VTaGe4 (C2/m)

VTaGe4 was modelled from VMoGe4 (C2/m) by replacing Mo by Ta.

How was it computed?
We optimised the atoms and lattice with plane-wave r2SCAN, keeping the symmetry. For comparison we relaxed it with the hybrid HSE06, PBEsol and the machine-learned potential PET-OMAD-S.

Computing times, on virtual CPUs of a shared AMD EPYC server
Method | k-points | One run
r2SCAN | 12×12×6 | 93 s on 1 CPU
PBEsol | 12×12×6 | 63 s on 1 CPU
r2SCAN+SOC | 12×12×6 | 99 s on 2 CPUs
HSE06 | 10×10×5 | 47 s on 6 CPUs
PET-OMAD-S | n/a | under 1 s on 1 CPU
PBEsol+DMFT (w2dynamics) | 10×10×6 | not given
One run is the wall time to compute the 6-atom cell from scratch, at fixed geometry with those k-points, plus any analysis of its bands, orbitals and charges, which differs between methods. DMFT's k-points and times are for primitive cells, which can have fewer atoms, and one run covers its bands and all the iterations of its loop.

HSE06 tends to make a metal's bands too wide and its moments too large, so a GGA is often nearer to measurement. The density of states is a broadened average over interpolated bands, and can be 20% or more from the value at the Fermi level itself.

Where are the atoms?
The crystal is monoclinic (C2/m). Its primitive cell in JSON:
{"lattice_angstrom": [[4.4869, -1.66, 0.0039], [4.4869, 1.66, 0.0039], [-2.4632, 0.0, 6.172]], "species": ["V", "Ge", "Ge", "Ge", "Ge", "Ta"], "fractional": [[0.0, 0.0, 0.0], [0.3388, 0.3388, 0.1602], [0.6612, 0.6612, 0.8398], [0.3377, 0.3377, 0.6782], [0.6623, 0.6623, 0.3218], [0.0, 0.0, 0.5]]}

What does the calculation predict?
Property | r2SCAN | HSE06 | PBEsol | PET-OMAD-S
Formation energy (eV/atom) | −0.099 | −0.165 | −0.239 | −0.216
Volume per atom (Å³) | 15.33 | 15.18 | 15.12 | 15.14
Bulk modulus (GPa) | n/a | n/a | 155 | 145
Density of states at E_F (states/eV per atom) | 0.34 | 0.28 | 0.35 | n/a
Shear modulus (GPa) | n/a | n/a | 121 | 98
Debye temperature from elasticity (K) | n/a | n/a | 471 | 427
Highest phonon at Γ (cm⁻¹) | 252 | 263 | 252 | 250

It has no band gap in r2SCAN, and the states at the Fermi level are mainly V d, Ta d and Ge p. It has none in HSE06 either. Dynamical mean-field theory (PBEsol+DMFT in w2dynamics; U = 4.9 eV and J = 0.64 eV on V d) describes the paramagnet at 600 K. Such results depend on U and J. The paramagnet is a Fermi liquid. It has a mass enhancement of 1.1 and no large unscreened d moment.

What is known of its stability?
At 0 K, r2SCAN finds no imaginary vibration at the zone centre.